Relaxed structures: PtCu

Films of PtCu with (10-11) faces were cut to different thicknesses. Each has the bulk's composition, and bare surfaces. Indices refer to the conventional cell of the ordered crystal (R-3m). On the cubic axes of the simpler crystal in which Cu and Pt aren't told apart, (10-11) is of the type {533}. The in-plane lattice was held at the bulk's, and all atoms relaxed.

PtCu (R-3m), relaxed in LDA (Quantum ESPRESSO):
{"group": "R-3m", "cell": {"a": 2.667, "c": 25.415}, "sites": [["Cu", "6c", 0, 0, 0.1293], ["Pt", "6c", 0, 0, 0.3804]]}

The (10-11) surface of PtCu (R-3m), 4.6 Å film, relaxed in LDA (Quantum ESPRESSO):
8
Lattice="8.6112 0.0003 0 -0.4129 2.6342 0 0 0 17.0617" pbc="T T F"
Pt 1.795 0.281 6.957
Cu 3.643 1.921 7.142
Pt 7.551 2.533 7.813
Cu 5.651 0.886 7.894
Cu 3.373 0.529 9.168
Pt 1.06 1.516 9.249
Cu 4.968 2.128 9.92
Pt 7.229 1.133 10.104

The (10-11) surface of PtCu (R-3m), 6.9 Å film, relaxed in LDA (Quantum ESPRESSO):
12
Lattice="8.6112 0.0003 0 -0.4129 2.6342 0 0 0 19.3684" pbc="T T F"
Pt 1.569 0.246 6.68
Cu 3.403 1.883 7.355
Cu 5.564 0.872 7.788
Pt 7.47 2.52 8.027
Pt 1.357 1.562 8.98
Cu 3.648 0.572 9.489
Cu 5.376 2.192 9.879
Pt 7.667 1.202 10.388
Pt 1.554 0.244 11.341
Cu 3.46 1.892 11.58
Cu 5.621 0.881 12.013
Pt 7.455 2.518 12.689

The (10-11) surface of PtCu (R-3m), 9.2 Å film, relaxed in LDA (Quantum ESPRESSO):
16
Lattice="8.6112 0.0003 0 -0.4129 2.6342 0 0 0 21.675" pbc="T T F"
Pt 1.573 0.247 6.656
Cu 3.411 1.884 7.359
Cu 5.564 0.872 7.861
Pt 7.465 2.52 8.07
Pt 1.364 1.563 8.936
Cu 3.685 0.578 9.517
Cu 5.416 2.198 9.974
Pt 7.717 1.21 10.435
Pt 1.72 0.27 11.24
Cu 3.609 1.915 11.701
Cu 5.753 0.902 12.158
Pt 7.66 2.55 12.739
Pt 1.559 1.594 13.605
Cu 3.874 0.607 13.814
Cu 5.614 2.229 14.316
Pt 7.864 1.233 15.019
